Relaxed structures: MgZn3O4

Biaxial strain was applied to MgZn3O4 in the (100) plane. Positive strain is tensile. Indices refer to the conventional cell of the ordered crystal (Cm). On the hexagonal axes of the simpler crystal in which Mg and Zn aren't told apart, (100) is of the type {0001}. The atoms and the rest of the lattice relaxed, so that the only stress is the imposed one.

MgZn3O4 (Cm), -2.4% biaxial strain in the (100) plane, relaxed in PBEsol:
{"group": "Cm", "cell": {"a": 11.945, "b": 3.172, "c": 5.467, "beta": 117.23}, "sites": [["Mg", "2a", 0.4987, 0, 0.8298], ["O", "2a", 0.0618, 0.5, 0.2278], ["O", "2a", 0.0623, 0, 0.7305], ["O", "2a", 0.3123, 0.5, 0.1457], ["O", "2a", 0.3137, 0, 0.6462], ["Zn", "2a", 0.2461, 0.5, 0.4152], ["Zn", "2a", 0.2466, 0, 0.9118], ["Zn", "2a", 0.4978, 0.5, 0.3325]]}

MgZn3O4 (Cm), -1.2% biaxial strain in the (100) plane, relaxed in PBEsol:
{"group": "Cm", "cell": {"a": 11.869, "b": 3.211, "c": 5.534, "beta": 117.79}, "sites": [["Mg", "2a", 0.0001, 0.5, 0.8312], ["O", "2a", 0.0602, 0.5, 0.2266], ["O", "2a", 0.061, 0, 0.7289], ["O", "2a", 0.3106, 0.5, 0.144], ["O", "2a", 0.3124, 0, 0.6447], ["Zn", "2a", 0.2475, 0.5, 0.4168], ["Zn", "2a", 0.2483, 0, 0.9133], ["Zn", "2a", 0.4992, 0.5, 0.334]]}

MgZn3O4 (Cm), +1.2% biaxial strain in the (100) plane, relaxed in PBEsol:
{"group": "Cm", "cell": {"a": 11.699, "b": 3.289, "c": 5.668, "beta": 118.97}, "sites": [["Mg", "2a", 0.0039, 0.5, 0.8348], ["O", "2a", 0.0569, 0.5, 0.2242], ["O", "2a", 0.0582, 0, 0.725], ["O", "2a", 0.3063, 0.5, 0.1399], ["O", "2a", 0.3101, 0, 0.6422], ["Zn", "2a", 0.0016, 0, 0.3367], ["Zn", "2a", 0.2506, 0.5, 0.4206], ["Zn", "2a", 0.2518, 0, 0.916]]}

MgZn3O4 (Cm), +2.4% biaxial strain in the (100) plane, relaxed in PBEsol:
{"group": "Cm", "cell": {"a": 11.598, "b": 3.328, "c": 5.736, "beta": 119.62}, "sites": [["Mg", "2a", 0.0064, 0.5, 0.8372], ["O", "2a", 0.055, 0.5, 0.223], ["O", "2a", 0.0565, 0, 0.7227], ["O", "2a", 0.3036, 0.5, 0.1373], ["O", "2a", 0.309, 0, 0.641], ["Zn", "2a", 0.0027, 0, 0.338], ["Zn", "2a", 0.2524, 0.5, 0.4231], ["Zn", "2a", 0.2537, 0, 0.9172]]}

MgZn3O4 (Cm), +2.4% biaxial strain in the (100) plane, other dimensions held, relaxed in PBEsol:
{"group": "Cm", "cell": {"a": 11.851, "b": 3.328, "c": 5.736, "beta": 118.93}, "sites": [["Mg", "2a", 0.0035, 0.5, 0.8342], ["O", "2a", 0.0573, 0.5, 0.2248], ["O", "2a", 0.0585, 0, 0.7252], ["O", "2a", 0.3068, 0.5, 0.1404], ["O", "2a", 0.3098, 0, 0.6421], ["Zn", "2a", 0.0016, 0, 0.3369], ["Zn", "2a", 0.2503, 0.5, 0.4201], ["Zn", "2a", 0.2515, 0, 0.9158]]}
